Magnetic moments of CaFeGa4 (Pmma)

The starting structure is that of CaRhIn4 (Pmma), with Rh replaced by Fe, and In replaced by Ga.

Method
VASP relaxed the atoms and the lattice in PBE, with PBE PAW potentials (Ca_pv, Fe_pv, Ga_d), a 520 eV cutoff, Gaussian smearing of 0.1 eV and 4×7×4 k-points along the computed cell's own vectors. The spins are collinear and spin–orbit coupling is left out, so no moment has an orbital part. An atom's moment is the part within a sphere round it, so the atoms' moments needn't add up to the cell's. In a test, such moments on V to Ni lay typically 0.2 to 0.4 μB from measured ordered moments. In a test, a search of spin orders like the one below ended with antiparallel spins for three in four known antiferromagnets, and with parallel ones for seven in eight ferromagnets.

Computing times, on virtual CPUs of a shared Intel Xeon server
Method | k-points | Work | Runs | Total CPU time
PBE (VASP) | 4×7×4 | 1 cell of 12 atoms, relaxed | 7 | 9.4 h
A total includes any relaxation, mostly from another method's geometry, and further runs for band edges, spin states, other properties or references, whose cells and meshes can differ.

The PBE formation energy is against the pure elements, each relaxed by the same method, and has no fitted corrections. In a test on known compounds, such values lay typically 0.05 eV per atom from measured enthalpies, and over 0.18 in one case of ten. It doesn't show whether the crystal is stable against other compounds.

Results
Property | Method and value
Net spin moment of the 12-atom cell | PBE gives 1.46 μB
Formation energy | PBE gives −0.303 eV/atom
Volume | PBE gives 17.85 Å³ per atom

In PBE the state given has parallel spins, and no gap or one of under 0.1 eV. Its spins started with sizes of 3 μB on Fe. The crystal was first relaxed from a start with parallel spins, and two other patterns of signs were then tried at that geometry. The first state is the one given. The nearest other had antiparallel spins that cancel, and lay 7 meV per atom of Fe above it. So small a difference leaves the true order open. The relaxation kept the symmetry of the atoms and their starting spins. Any distortions of under 0.02 Å were then averaged out.

Structure
The crystal is orthorhombic (Pmma). Its 12-atom cell in extended XYZ format, in Å:
12
Lattice="7.7018 0 0 0 3.9896 0 0 0 6.9725" pbc="T T T"
Ca 1.925 0 2.654
Ca 5.776 0 4.318
Fe 1.925 0 5.663
Fe 5.776 0 1.309
Ga 0 0 0
Ga 3.851 0 0
Ga 1.925 1.995 0.344
Ga 5.776 1.995 6.628
Ga 0.554 1.995 4.812
Ga 7.148 1.995 2.161
Ga 3.297 1.995 4.812
Ga 4.405 1.995 2.161

Spin moments in μB, in the same order of atoms:
PBE: −0.02 −0.02 0.79 0.79 −0.03 −0.03 0.00 0.00 −0.01 −0.01 −0.01 −0.01